Relaxed structures: Ba3Sr4O7

In Ba3Sr4O7, every Sr atom was replaced by Mg or Ca. Each began in the structure of Ba3Sr4O7, and the atoms and the lattice relaxed within its symmetry.

Ba3Sr4O7 (Immm), relaxed in r2SCAN:
{"group": "Immm", "cell": {"a": 3.763, "b": 5.336, "c": 26.466}, "sites": [["Ba", "2a", 0, 0, 0], ["Ba", "4i", 0, 0, 0.1451], ["O", "2d", 0, 0.5, 0], ["O", "4j", 0, 0.5, 0.1403], ["O", "4j", 0, 0.5, 0.2779], ["O", "4j", 0, 0.5, 0.4265], ["Sr", "4i", 0, 0, 0.2852], ["Sr", "4i", 0, 0, 0.4282]]}

Ba3Sr4O7 (Immm), relaxed in PBEsol:
{"group": "Immm", "cell": {"a": 3.732, "b": 5.29, "c": 26.247}, "sites": [["Ba", "2a", 0, 0, 0], ["Ba", "4i", 0, 0, 0.1451], ["O", "2d", 0, 0.5, 0], ["O", "4j", 0, 0.5, 0.1402], ["O", "4j", 0, 0.5, 0.278], ["O", "4j", 0, 0.5, 0.4264], ["Sr", "4i", 0, 0, 0.2852], ["Sr", "4i", 0, 0, 0.4282]]}

Ba3Mg4O7 (Immm), unstable to distortion according to a learned potential, relaxed in PBEsol:
{"group": "Immm", "cell": {"a": 3.515, "b": 4.646, "c": 27.777}, "sites": [["Ba", "2a", 0, 0, 0], ["Ba", "4i", 0, 0, 0.1368], ["Mg", "4i", 0, 0, 0.2637], ["Mg", "4i", 0, 0, 0.4301], ["O", "2d", 0, 0.5, 0], ["O", "4j", 0, 0.5, 0.1091], ["O", "4j", 0, 0.5, 0.2669], ["O", "4j", 0, 0.5, 0.4274]]}

Ba3Ca4O7 (Immm), unstable to distortion according to a learned potential, relaxed in PBEsol:
{"group": "Immm", "cell": {"a": 3.589, "b": 5.14, "c": 25.507}, "sites": [["Ba", "2a", 0, 0, 0], ["Ba", "4i", 0, 0, 0.1473], ["Ca", "4i", 0, 0, 0.284], ["Ca", "4i", 0, 0, 0.4277], ["O", "2d", 0, 0.5, 0], ["O", "4j", 0, 0.5, 0.1369], ["O", "4j", 0, 0.5, 0.2713], ["O", "4j", 0, 0.5, 0.4245]]}

Ba3Ca4O7 (Immm), held on the lattice of Ba3Sr4O7, relaxed in r2SCAN:
{"group": "Immm", "cell": {"a": 3.763, "b": 5.337, "c": 26.467}, "sites": [["Ba", "2a", 0, 0, 0], ["Ba", "4i", 0, 0, 0.1444], ["Ca", "4i", 0, 0, 0.281], ["Ca", "4i", 0, 0, 0.4272], ["O", "2d", 0, 0.5, 0], ["O", "4j", 0, 0.5, 0.1354], ["O", "4j", 0, 0.5, 0.2714], ["O", "4j", 0, 0.5, 0.425]]}

Ba3Ca4O7 (Immm), held on the lattice of Ba3Sr4O7, relaxed in PBEsol:
{"group": "Immm", "cell": {"a": 3.732, "b": 5.29, "c": 26.247}, "sites": [["Ba", "2a", 0, 0, 0], ["Ba", "4i", 0, 0, 0.1443], ["Ca", "4i", 0, 0, 0.281], ["Ca", "4i", 0, 0, 0.4273], ["O", "2d", 0, 0.5, 0], ["O", "4j", 0, 0.5, 0.135], ["O", "4j", 0, 0.5, 0.2716], ["O", "4j", 0, 0.5, 0.425]]}
